Relaxed structures: NbNi2In

Films of NbNi2In with (110) faces were cut to different thicknesses. Each has the bulk's composition, and bare surfaces. Indices refer to the conventional cell of the ordered crystal (P4/mmm). The in-plane lattice was held at the bulk's, and all atoms relaxed.

The (110) surface of NbNi2In (P4/mmm), 4.4 Å film, relaxed in PBEsol (VASP):
8
Lattice="6.0221 0 0 0 4.4311 0 0 0 15.2154" pbc="T T F"
In 0 2.216 6.316
Nb 3.011 2.216 6.476
Ni 1.731 0 6.749
Ni 4.291 0 6.749
Ni 1.731 2.216 8.467
Ni 4.291 2.216 8.467
Nb 3.011 0 8.739
In 0 0 8.9

The (110) surface of NbNi2In (P4/mmm), 6.6 Å film, relaxed in PBEsol (VASP):
12
Lattice="6.0221 0 0 0 4.4311 0 0 0 17.4309" pbc="T T F"
In 0 2.216 6.316
Nb 3.011 2.216 6.504
Ni 1.719 0 6.672
Ni 4.303 0 6.672
In 0 0 8.715
Nb 3.011 0 8.715
Ni 1.761 2.216 8.715
Ni 4.261 2.216 8.715
Ni 1.719 0 10.759
Ni 4.303 0 10.759
Nb 3.011 2.216 10.927
In 0 2.216 11.115

The (110) surface of NbNi2In (P4/mmm), 8.9 Å film, relaxed in PBEsol (VASP):
16
Lattice="6.0221 0 0 0 4.4311 0 0 0 19.6463" pbc="T T F"
In 0 2.216 6.27
Nb 3.011 2.216 6.447
Ni 1.718 0 6.715
Ni 4.305 0 6.715
Ni 1.732 2.216 8.555
Ni 4.291 2.216 8.555
Nb 3.011 0 8.732
In 0 0 8.766
In 0 2.216 10.881
Nb 3.011 2.216 10.915
Ni 1.732 0 11.092
Ni 4.291 0 11.092
Ni 1.718 2.216 12.931
Ni 4.305 2.216 12.931
Nb 3.011 0 13.199
In 0 0 13.376
